Relaxed structures: C14H10Cl4FeO2S7

Hydrostatic pressure was applied to C14H10Cl4FeO2S7. The atoms and the lattice relaxed at each pressure.

C14H10Cl4FeO2S7 (P-1), spin-polarized, relaxed in r2SCAN+D3(BJ) (our DFT code):
{"group": "P-1", "cell": {"a": 7.376, "b": 9.1, "c": 17.443, "alpha": 100.52, "beta": 94.62, "gamma": 108.76}, "sites": [["C", "2i", 0.0165, 0.7555, 0.8625], ["C", "2i", 0.0197, 0.7499, 0.9474], ["C", "2i", 0.0247, 0.2693, 0.2865], ["C", "2i", 0.0317, 0.2513, 0.428], ["C", "2i", 0.0903, 0.3311, 0.3675], ["C", "2i", 0.1352, 0.8942, 0.8503], ["C", "2i", 0.1565, 0.8302, 0.2997], ["C", "2i", 0.1915, 0.9037, 0.9875], ["C", "2i", 0.2435, 0.0077, 0.9256], ["C", "2i", 0.2854, 0.5328, 0.4952], ["C", "2i", 0.2976, 0.8783, 0.2436], ["C", "2i", 0.3643, 0.0521, 0.3893], ["C", "2i", 0.4049, 0.669, 0.5482], ["C", "2i", 0.4169, 0.1238, 0.328], ["Cl", "2i", 0.1121, 0.3626, 0.8842], ["Cl", "2i", 0.361, 0.3329, 0.7205], ["Cl", "2i", 0.3841, 0.6091, 0.0871], ["Cl", "2i", 0.4837, 0.7105, 0.8595], ["Fe", "2i", 0.396, 0.4518, 0.8463], ["H", "2i", 0.0325, 0.8686, 0.2906], ["H", "2i", 0.0418, 0.643, 0.9594], ["H", "2i", 0.1062, 0.7025, 0.295], ["H", "2i", 0.1188, 0.2512, 0.0343], ["H", "2i", 0.1579, 0.9684, 0.0403], ["H", "2i", 0.1969, 0.1112, 0.936], ["H", "2i", 0.2293, 0.828, 0.1829], ["H", "2i", 0.3149, 0.8703, 0.0053], ["H", "2i", 0.3988, 0.0535, 0.924], ["H", "2i", 0.4243, 0.8442, 0.2551], ["O", "2i", 0.251, 0.9009, 0.3808], ["O", "2i", 0.3629, 0.0499, 0.2522], ["S", "2i", 0.1141, 0.3824, 0.2201], ["S", "2i", 0.1239, 0.9321, 0.5832], ["S", "2i", 0.1424, 0.9171, 0.7547], ["S", "2i", 0.1477, 0.3642, 0.5232], ["S", "2i", 0.2643, 0.5223, 0.3952], ["S", "2i", 0.4279, 0.6813, 0.6486], ["S", "2i", 0.4577, 0.1659, 0.4831]]}

C14H10Cl4FeO2S7 (P-1), spin-polarized, relaxed in rVV10 (our DFT code):
{"group": "P-1", "cell": {"a": 7.382, "b": 9.096, "c": 17.297, "alpha": 100.59, "beta": 93.77, "gamma": 109.39}, "sites": [["C", "2i", 0.0153, 0.2618, 0.2871], ["C", "2i", 0.0252, 0.2415, 0.4303], ["C", "2i", 0.0313, 0.7608, 0.8639], ["C", "2i", 0.0368, 0.7531, 0.9497], ["C", "2i", 0.0824, 0.323, 0.3688], ["C", "2i", 0.1442, 0.904, 0.8516], ["C", "2i", 0.1498, 0.8218, 0.301], ["C", "2i", 0.2045, 0.9124, 0.9901], ["C", "2i", 0.2488, 0.0199, 0.9278], ["C", "2i", 0.2795, 0.5282, 0.498], ["C", "2i", 0.2888, 0.8689, 0.2419], ["C", "2i", 0.3635, 0.0501, 0.3893], ["C", "2i", 0.4006, 0.6664, 0.5505], ["C", "2i", 0.414, 0.1203, 0.3261], ["Cl", "2i", 0.1185, 0.3683, 0.8855], ["Cl", "2i", 0.372, 0.3322, 0.7188], ["Cl", "2i", 0.374, 0.6031, 0.085], ["Cl", "2i", 0.497, 0.7174, 0.8577], ["Fe", "2i", 0.4066, 0.456, 0.8464], ["H", "2i", 0.024, 0.8588, 0.2931], ["H", "2i", 0.0652, 0.6475, 0.9611], ["H", "2i", 0.1003, 0.6931, 0.2978], ["H", "2i", 0.1041, 0.2542, 0.0307], ["H", "2i", 0.1687, 0.9735, 0.0446], ["H", "2i", 0.1931, 0.1189, 0.9394], ["H", "2i", 0.2171, 0.8174, 0.181], ["H", "2i", 0.3333, 0.8845, 0.0066], ["H", "2i", 0.4046, 0.0749, 0.9257], ["H", "2i", 0.4165, 0.8348, 0.2519], ["O", "2i", 0.2489, 0.8965, 0.3827], ["O", "2i", 0.3565, 0.043, 0.2495], ["S", "2i", 0.0982, 0.3805, 0.2196], ["S", "2i", 0.1309, 0.9454, 0.5813], ["S", "2i", 0.1431, 0.3555, 0.5269], ["S", "2i", 0.1478, 0.9299, 0.7545], ["S", "2i", 0.2569, 0.5182, 0.3962], ["S", "2i", 0.4289, 0.6816, 0.653], ["S", "2i", 0.4618, 0.1673, 0.4839]]}

C14H10Cl4FeO2S7 (P-1), spin-polarized, relaxed in r2SCAN+rVV10 (our DFT code):
{"group": "P-1", "cell": {"a": 7.335, "b": 9.063, "c": 17.386, "alpha": 100.36, "beta": 94.64, "gamma": 108.65}, "sites": [["C", "2i", 0.0155, 0.7553, 0.8628], ["C", "2i", 0.018, 0.7491, 0.9479], ["C", "2i", 0.0244, 0.2687, 0.2866], ["C", "2i", 0.0308, 0.2503, 0.4285], ["C", "2i", 0.0898, 0.3306, 0.3678], ["C", "2i", 0.1352, 0.8943, 0.8506], ["C", "2i", 0.1554, 0.8292, 0.2994], ["C", "2i", 0.1907, 0.9029, 0.9882], ["C", "2i", 0.2441, 0.0075, 0.926], ["C", "2i", 0.285, 0.5324, 0.4957], ["C", "2i", 0.2974, 0.8778, 0.2432], ["C", "2i", 0.3634, 0.0515, 0.389], ["C", "2i", 0.4047, 0.669, 0.5487], ["C", "2i", 0.4158, 0.1237, 0.3275], ["Cl", "2i", 0.1111, 0.3625, 0.8842], ["Cl", "2i", 0.3615, 0.3328, 0.7203], ["Cl", "2i", 0.3826, 0.609, 0.0864], ["Cl", "2i", 0.4835, 0.7117, 0.8595], ["Fe", "2i", 0.3965, 0.4521, 0.8464], ["H", "2i", 0.0305, 0.8678, 0.2902], ["H", "2i", 0.0398, 0.6415, 0.9599], ["H", "2i", 0.105, 0.7009, 0.2948], ["H", "2i", 0.1216, 0.2517, 0.0339], ["H", "2i", 0.1567, 0.9678, 0.0411], ["H", "2i", 0.1981, 0.112, 0.9364], ["H", "2i", 0.2293, 0.827, 0.1822], ["H", "2i", 0.3145, 0.8688, 0.0063], ["H", "2i", 0.4005, 0.0524, 0.9244], ["H", "2i", 0.4257, 0.8444, 0.2551], ["O", "2i", 0.2501, 0.8999, 0.3808], ["O", "2i", 0.3614, 0.0498, 0.2515], ["S", "2i", 0.1152, 0.3825, 0.2201], ["S", "2i", 0.1251, 0.9338, 0.5829], ["S", "2i", 0.1435, 0.9178, 0.7547], ["S", "2i", 0.147, 0.3632, 0.524], ["S", "2i", 0.264, 0.5225, 0.3953], ["S", "2i", 0.428, 0.6811, 0.6494], ["S", "2i", 0.4578, 0.1655, 0.4831]]}

C14H10Cl4FeO2S7 (P-1), spin-polarized, relaxed in vdW-DF-cx (SIESTA):
{"group": "P-1", "cell": {"a": 7.275, "b": 9.124, "c": 17.476, "alpha": 99.98, "beta": 93.4, "gamma": 108.37}, "sites": [["C", "2i", 0.0168, 0.7543, 0.8577], ["C", "2i", 0.0211, 0.7512, 0.9441], ["C", "2i", 0.0233, 0.2708, 0.2919], ["C", "2i", 0.0294, 0.2503, 0.4353], ["C", "2i", 0.0898, 0.3331, 0.3734], ["C", "2i", 0.1392, 0.894, 0.843], ["C", "2i", 0.1494, 0.8312, 0.3032], ["C", "2i", 0.2018, 0.9006, 0.9803], ["C", "2i", 0.2494, 0.0071, 0.9177], ["C", "2i", 0.2858, 0.5306, 0.5], ["C", "2i", 0.2903, 0.8817, 0.2438], ["C", "2i", 0.3582, 0.0528, 0.3895], ["C", "2i", 0.4067, 0.1266, 0.3259], ["C", "2i", 0.4071, 0.6685, 0.5523], ["Cl", "2i", 0.1113, 0.3646, 0.8838], ["Cl", "2i", 0.3702, 0.3258, 0.7182], ["Cl", "2i", 0.3785, 0.6033, 0.0884], ["Cl", "2i", 0.4796, 0.7046, 0.849], ["Fe", "2i", 0.3975, 0.449, 0.8424], ["H", "2i", 0.0181, 0.8702, 0.2958], ["H", "2i", 0.0387, 0.6395, 0.9572], ["H", "2i", 0.1, 0.6997, 0.2984], ["H", "2i", 0.1211, 0.2425, 0.0354], ["H", "2i", 0.1768, 0.9669, 0.0372], ["H", "2i", 0.1965, 0.1118, 0.9293], ["H", "2i", 0.2165, 0.8276, 0.1825], ["H", "2i", 0.3294, 0.86, 0.9927], ["H", "2i", 0.4107, 0.0557, 0.9136], ["H", "2i", 0.4255, 0.8486, 0.2543], ["O", "2i", 0.2468, 0.8997, 0.3832], ["O", "2i", 0.3481, 0.0523, 0.25], ["S", "2i", 0.1169, 0.385, 0.2237], ["S", "2i", 0.1288, 0.9349, 0.5771], ["S", "2i", 0.1471, 0.9165, 0.7456], ["S", "2i", 0.148, 0.3604, 0.5305], ["S", "2i", 0.2652, 0.5248, 0.3991], ["S", "2i", 0.4337, 0.6779, 0.6537], ["S", "2i", 0.4578, 0.1659, 0.483]]}

C14H10Cl4FeO2S7 (P-1), at 4 GPa, spin-polarized, relaxed in r2SCAN+D3(BJ) (our DFT code):
{"group": "P-1", "cell": {"a": 6.808, "b": 8.847, "c": 16.211, "alpha": 78.01, "beta": 89.14, "gamma": 70.65}, "sites": [["C", "2i", 0.0074, 0.7538, 0.2917], ["C", "2i", 0.0238, 0.7827, 0.4403], ["C", "2i", 0.0478, 0.2322, 0.8641], ["C", "2i", 0.0547, 0.2448, 0.9533], ["C", "2i", 0.075, 0.6929, 0.3767], ["C", "2i", 0.1511, 0.0808, 0.8515], ["C", "2i", 0.1707, 0.1863, 0.2921], ["C", "2i", 0.2036, 0.0733, 0.9971], ["C", "2i", 0.259, 0.9652, 0.9302], ["C", "2i", 0.2638, 0.4884, 0.5102], ["C", "2i", 0.301, 0.1202, 0.2237], ["C", "2i", 0.38, 0.9461, 0.3798], ["C", "2i", 0.3829, 0.3448, 0.5639], ["C", "2i", 0.4121, 0.8703, 0.3131], ["Cl", "2i", 0.104, 0.6315, 0.8824], ["Cl", "2i", 0.3594, 0.4027, 0.0729], ["Cl", "2i", 0.41, 0.672, 0.7191], ["Cl", "2i", 0.4885, 0.7248, 0.1255], ["Fe", "2i", 0.426, 0.5398, 0.8515], ["H", "2i", 0.02, 0.1687, 0.2922], ["H", "2i", 0.102, 0.7256, 0.0243], ["H", "2i", 0.1101, 0.3429, 0.9616], ["H", "2i", 0.1359, 0.0172, 0.051], ["H", "2i", 0.1485, 0.3151, 0.2863], ["H", "2i", 0.2077, 0.8591, 0.9449], ["H", "2i", 0.2222, 0.1754, 0.1622], ["H", "2i", 0.3447, 0.085, 0.0208], ["H", "2i", 0.4259, 0.9158, 0.9232], ["H", "2i", 0.4509, 0.1383, 0.2255], ["O", "2i", 0.2769, 0.1052, 0.3744], ["O", "2i", 0.3378, 0.9473, 0.2346], ["S", "2i", 0.0763, 0.6248, 0.2227], ["S", "2i", 0.1298, 0.0232, 0.5766], ["S", "2i", 0.1412, 0.6705, 0.5405], ["S", "2i", 0.1449, 0.048, 0.7511], ["S", "2i", 0.2373, 0.4906, 0.4049], ["S", "2i", 0.4287, 0.3315, 0.6694], ["S", "2i", 0.4945, 0.8273, 0.4757]]}

C14H10Cl4FeO2S7 (P-1), at 4 GPa, spin-polarized, relaxed in rVV10 (VASP):
{"group": "P-1", "cell": {"a": 6.818, "b": 8.882, "c": 16.221, "alpha": 78.15, "beta": 89.01, "gamma": 70.52}, "sites": [["C", "2i", 0.0048, 0.7554, 0.2909], ["C", "2i", 0.0216, 0.7854, 0.4403], ["C", "2i", 0.053, 0.231, 0.8654], ["C", "2i", 0.0614, 0.2443, 0.955], ["C", "2i", 0.0725, 0.6951, 0.3763], ["C", "2i", 0.1529, 0.0782, 0.8529], ["C", "2i", 0.1689, 0.1908, 0.2921], ["C", "2i", 0.2076, 0.0711, 0.9992], ["C", "2i", 0.2592, 0.9618, 0.9322], ["C", "2i", 0.2614, 0.4897, 0.5107], ["C", "2i", 0.3002, 0.1244, 0.2232], ["C", "2i", 0.3803, 0.9462, 0.3803], ["C", "2i", 0.3807, 0.3458, 0.5644], ["C", "2i", 0.4123, 0.871, 0.313], ["Cl", "2i", 0.105, 0.6284, 0.8821], ["Cl", "2i", 0.3575, 0.404, 0.0719], ["Cl", "2i", 0.409, 0.6726, 0.7168], ["Cl", "2i", 0.4833, 0.7261, 0.1271], ["Fe", "2i", 0.4292, 0.5397, 0.8504], ["H", "2i", 0.0165, 0.1747, 0.2919], ["H", "2i", 0.0963, 0.723, 0.0222], ["H", "2i", 0.1206, 0.3411, 0.9631], ["H", "2i", 0.1384, 0.0172, 0.0538], ["H", "2i", 0.1487, 0.3194, 0.2874], ["H", "2i", 0.2044, 0.8571, 0.9473], ["H", "2i", 0.2215, 0.1798, 0.1613], ["H", "2i", 0.3512, 0.0804, 0.0227], ["H", "2i", 0.427, 0.9091, 0.9251], ["H", "2i", 0.4518, 0.1411, 0.225], ["O", "2i", 0.2757, 0.1072, 0.3756], ["O", "2i", 0.3363, 0.9498, 0.2337], ["S", "2i", 0.0699, 0.6246, 0.2217], ["S", "2i", 0.132, 0.0196, 0.5765], ["S", "2i", 0.1383, 0.6731, 0.5413], ["S", "2i", 0.1447, 0.0444, 0.7521], ["S", "2i", 0.2348, 0.4913, 0.4047], ["S", "2i", 0.4279, 0.3316, 0.6709], ["S", "2i", 0.4962, 0.8268, 0.4764]]}

C14H10Cl4FeO2S7 (P-1), at 4 GPa, spin-polarized, relaxed in vdW-DF-cx (SIESTA):
{"group": "P-1", "cell": {"a": 6.755, "b": 8.862, "c": 16.05, "alpha": 77.56, "beta": 87.02, "gamma": 71.18}, "sites": [["C", "2i", 0.0018, 0.2527, 0.7012], ["C", "2i", 0.024, 0.7792, 0.4499], ["C", "2i", 0.0511, 0.2356, 0.8601], ["C", "2i", 0.0517, 0.2434, 0.9524], ["C", "2i", 0.0694, 0.6855, 0.3853], ["C", "2i", 0.1575, 0.1873, 0.2897], ["C", "2i", 0.1615, 0.0841, 0.8444], ["C", "2i", 0.2033, 0.0718, 0.9942], ["C", "2i", 0.268, 0.967, 0.924], ["C", "2i", 0.2701, 0.4878, 0.5181], ["C", "2i", 0.2865, 0.1188, 0.2176], ["C", "2i", 0.367, 0.9473, 0.3754], ["C", "2i", 0.391, 0.3429, 0.5725], ["C", "2i", 0.3913, 0.8693, 0.3069], ["Cl", "2i", 0.1092, 0.6238, 0.8824], ["Cl", "2i", 0.3542, 0.4051, 0.0701], ["Cl", "2i", 0.4242, 0.6813, 0.7176], ["Cl", "2i", 0.4818, 0.7236, 0.1236], ["Fe", "2i", 0.4369, 0.5409, 0.8509], ["H", "2i", 0.0002, 0.8316, 0.707], ["H", "2i", 0.1063, 0.3456, 0.9623], ["H", "2i", 0.1132, 0.7306, 0.0238], ["H", "2i", 0.1316, 0.0093, 0.0503], ["H", "2i", 0.1367, 0.3203, 0.2818], ["H", "2i", 0.2058, 0.1795, 0.1545], ["H", "2i", 0.219, 0.8544, 0.9377], ["H", "2i", 0.3465, 0.0869, 0.0187], ["H", "2i", 0.4422, 0.9228, 0.9156], ["H", "2i", 0.446, 0.1331, 0.218], ["O", "2i", 0.267, 0.1084, 0.3716], ["O", "2i", 0.3103, 0.9475, 0.228], ["S", "2i", 0.0754, 0.6188, 0.2269], ["S", "2i", 0.1329, 0.0253, 0.5691], ["S", "2i", 0.1509, 0.672, 0.5504], ["S", "2i", 0.1607, 0.0534, 0.7406], ["S", "2i", 0.2352, 0.4827, 0.412], ["S", "2i", 0.4449, 0.333, 0.6792], ["S", "2i", 0.4933, 0.8298, 0.4707]]}
